Relaxed structures: LaCuO2

Films of LaCuO2 with (11-20) faces were cut to different thicknesses. Each has the bulk's composition, and bare surfaces. The in-plane lattice was held at the bulk's, and all atoms relaxed.

LaCuO2 (R-3m), relaxed in PBE (SIESTA):
{"group": "R-3m", "cell": {"a": 3.872, "c": 17.192}, "sites": [["Cu", "3a", 0, 0, 0], ["La", "3b", 0, 0, 0.5], ["O", "6c", 0, 0, 0.1066]]}

The (11-20) surface of LaCuO2 (R-3m), 3.8 Å film, relaxed in r2SCAN (VASP):
8
Lattice="6.0686 0.0027 0 -2.4391 6.1973 0 0 0 14.9094" pbc="T T F"
O 3.262 2.293 6.583
Cu -1.22 3.099 6.59
O 0.368 3.907 6.583
La 3.034 0.001 6.819
La 1.815 3.1 8.091
Cu 0 0 8.319
O 1.587 0.808 8.327
O 2.042 5.392 8.327

The (11-20) surface of LaCuO2 (R-3m), 3.8 Å film, relaxed in PBEsol (VASP):
8
Lattice="6.0203 -0.0001 0 -2.4226 6.1553 0 0 0 14.9094" pbc="T T F"
O 3.228 2.275 6.584
Cu -1.211 3.078 6.604
O 0.37 3.881 6.584
La 3.01 0 6.817
La 1.799 3.078 8.093
Cu 0 0 8.305
O 1.581 0.803 8.326
O 2.017 5.352 8.326

The (11-20) surface of LaCuO2 (R-3m), 3.8 Å film, relaxed in PBE (SIESTA):
8
Lattice="6.1512 0.0184 0 -2.4564 6.2411 0 0 0 14.9094" pbc="T T F"
O 3.316 2.308 6.559
Cu -1.228 3.121 6.573
O 0.379 3.951 6.559
La 3.076 0.009 6.836
La 1.847 3.13 8.073
Cu 0 0 8.336
O 1.607 0.831 8.351
O 2.088 5.429 8.351

The (11-20) surface of LaCuO2 (R-3m), 5.7 Å film, relaxed in r2SCAN (VASP):
12
Lattice="6.0686 0.0027 0 -2.4391 6.1973 0 0 0 16.8189" pbc="T T F"
La 3.034 0.001 6.59
O 3.279 2.234 6.678
Cu -1.22 3.099 6.726
O 0.351 3.966 6.678
Cu 0 0 8.409
O 1.69 0.58 8.409
La 1.815 3.1 8.409
O 1.939 5.62 8.409
O 3.279 2.234 10.141
Cu -1.22 3.099 10.093
O 0.351 3.966 10.141
La 3.034 0.001 10.229

The (11-20) surface of LaCuO2 (R-3m), 5.7 Å film, relaxed in PBEsol (VASP):
12
Lattice="6.0203 -0.0001 0 -2.4226 6.1553 0 0 0 16.8189" pbc="T T F"
La 3.01 0 6.601
O 3.245 2.217 6.687
O 0.352 3.938 6.687
Cu -1.211 3.078 6.766
Cu 0 0 8.409
O 1.682 0.58 8.409
La 1.799 3.078 8.409
O 1.916 5.575 8.409
O 3.245 2.217 10.132
Cu -1.211 3.078 10.052
O 0.352 3.938 10.132
La 3.01 0 10.218

The (11-20) surface of LaCuO2 (R-3m), 5.7 Å film, relaxed in PBE (SIESTA):
12
Lattice="6.1512 0.0184 0 -2.4564 6.2411 0 0 0 16.8189" pbc="T T F"
La 3.076 0.009 6.583
O 3.325 2.259 6.653
Cu -1.228 3.121 6.72
O 0.37 4 6.653
Cu 0 0 8.409
O 1.71 0.606 8.409
La 1.847 3.13 8.409
O 1.984 5.653 8.409
Cu -1.228 3.121 10.098
La 3.076 0.009 10.236
O 3.325 2.259 10.166
O 0.37 4 10.166

The (11-20) surface of LaCuO2 (R-3m), 7.6 Å film, relaxed in r2SCAN (VASP):
16
Lattice="6.0686 0.0027 0 -2.4391 6.1973 0 0 0 18.7283" pbc="T T F"
O 3.273 2.261 6.638
O 0.356 3.939 6.638
La 3.034 0.001 6.671
Cu -1.22 3.099 6.672
La 1.815 3.1 8.266
Cu 0 0 8.443
O 1.684 0.633 8.409
O 1.946 5.567 8.409
O 3.165 2.469 10.319
Cu -1.22 3.099 10.285
O 0.464 3.731 10.319
La 3.034 0.001 10.462
Cu 0 0 12.056
O 1.576 0.84 12.091
La 1.815 3.1 12.058
O 2.054 5.36 12.091

The (11-20) surface of LaCuO2 (R-3m), 7.6 Å film, relaxed in PBEsol (VASP):
16
Lattice="6.0203 -0.0001 0 -2.4226 6.1553 0 0 0 18.7283" pbc="T T F"
La 3.01 0 6.686
O 3.24 2.244 6.652
Cu -1.211 3.078 6.712
O 0.358 3.911 6.652
La 1.799 3.078 8.278
O 1.675 0.631 8.416
O 1.923 5.524 8.416
Cu 0 0 8.465
O 3.134 2.446 10.313
Cu -1.211 3.078 10.264
O 0.464 3.709 10.313
La 3.01 0 10.45
Cu 0 0 12.016
La 1.799 3.078 12.042
O 1.569 0.834 12.076
O 2.029 5.321 12.076

The (11-20) surface of LaCuO2 (R-3m), 7.6 Å film, relaxed in PBE (SIESTA):
16
Lattice="6.1512 0.0184 0 -2.4564 6.2411 0 0 0 18.7283" pbc="T T F"
O 3.32 2.288 6.604
Cu -1.228 3.121 6.647
O 0.375 3.972 6.604
La 3.076 0.009 6.661
La 1.847 3.13 8.248
Cu 0 0 8.44
O 1.707 0.652 8.405
O 1.988 5.607 8.405
O 3.216 2.487 10.323
Cu -1.228 3.121 10.288
O 0.478 3.773 10.323
La 3.076 0.009 10.48
Cu 0 0 12.081
O 1.603 0.851 12.124
La 1.847 3.13 12.068
O 2.091 5.409 12.124
